Crystal record: AuSn2Sb2 (C2/c)

The starting structure is that of AuSn4 (Ccce), with half of the Sn replaced by Sb in one ordered arrangement.

Method
The DFT code relaxed the cell in PBEsol, with the DFT code's soft PAW datasets, plane waves to 420 eV, Gaussian smearing of 0.1 eV.

Computing times, on virtual CPUs of a shared Intel Xeon (Granite Rapids) server
Method | k-points | One run
PBEsol | 6×6×5 | 2 min on 2 CPUs
r2SCAN | 6×6×5 | 3.4 min on 1 CPU
One run is the wall time to compute the 10-atom cell from scratch, at fixed geometry with those k-points, plus any analysis of its bands, orbitals and charges, which differs between methods.

The density of states is a broadened average over interpolated bands, and can be 20% or more from the value at the Fermi level itself.

Properties
Method | Formation energy (eV/atom) | Volume per atom (Å³) | Density of states at E_F (states/eV per atom)
PBEsol | −0.057 | 25.10 | 0.41

It has no band gap in PBEsol. The machine-learned potential PET-MAD-S 1.6 has no result, as it relaxes the crystal to another structure.

Structure
The crystal is monoclinic (C2/c). Its primitive cell in POSCAR format:
AuSn2Sb2
1.0
5.9759 -3.2104 0.5397
5.9759 3.2104 0.5397
0.5993 0 6.5963
Sn Sb Au
4 4 2
Direct
0.9597 0.7815 0.6268
0.2185 0.0403 0.8732
0.7815 0.9597 0.1268
0.0403 0.2185 0.3732
0.5798 0.7083 0.5557
0.4202 0.2917 0.4443
0.2917 0.4202 0.9443
0.7083 0.5798 0.0557
0.7572 0.2428 0.75
0.2428 0.7572 0.25